Computed properties of Ba2RuO2Se2 (C2/m)

The starting structure is a calculated one from the Alexandria database (agm004544385).

r2SCAN: meta-GGA DFT (our DFT code), gave the structure
PBEsol: plane-wave DFT (our DFT code), relaxed for itself
MACE-MPA-0: machine-learned potential, relaxed for itself

Computing times, on virtual CPUs of a shared Intel Xeon server
Method | k-points | One run
r2SCAN (our DFT code) | 6×6×4 | 2.1 min on 4 CPUs
r2SCAN (GPAW) | 6×6×4 | not given
PBEsol (our DFT code) | 6×6×4 | 1.7 min on 2 CPUs
r2SCAN+rVV10 (our DFT code) | 6×6×4 | 3.2 min on 1 CPU
B3PW91 (VASP) | 3×3×2 | not given
HSE06 (our DFT code) | 3×3×2 | 2.3 min on 1 CPU
HSE06 (VASP) | 4×4×2 | not given
MACE-MPA-0 | n/a | under 1 s on 1 CPU
PBEsol+DMFT (w2dynamics) | 10×10×10 | not given
One run is the wall time to compute the 7-atom cell from scratch, at fixed geometry with those k-points, plus any analysis of its bands, orbitals and charges, which differs between methods. Semilocal runs correct the energies, forces and stresses of B3PW91 (VASP) and HSE06 (our DFT code) for a coarse k-mesh, and a single run's time leaves them out. DMFT's k-points and times are for primitive cells, which can have fewer atoms, and one run covers its bands and all the iterations of its loop.

Bulk Ba2RuO2Se2 was computed with parallel spins. At its relaxed geometry under PBEsol, the lower of two antiparallel starts ends within 15 meV per magnetic atom, so the true order is left open.

{"space_group": "C2/m (No. 12)", "abc_angstrom": [12.358, 4.033, 7.229], "angles": [90, 120.28, 90], "sites": [["O", "4i", 0.1737, 0, 0.0769], ["Se", "4i", 0.5401, 0, 0.2628], ["Ru", "2a", 0, 0, 0], ["Ba", "4i", 0.19, 0, 0.727]]}

Ba has 3 O at 2.55 to 2.64 Å; Ru has 2 O at 1.93 and 4 Se at 2.64 Å.

At 0 K, PBEsol finds no imaginary vibration at the zone centre, though MACE-MPA-0 finds a vibration that is very soft or unstable.

Formation energy (eV/atom): r2SCAN gives −1.904, PBEsol gives −1.688, MACE-MPA-0 gives −1.603
Bulk modulus (GPa): PBEsol gives 57, MACE-MPA-0 gives 46
Shear modulus (GPa): PBEsol gives 28, MACE-MPA-0 gives 22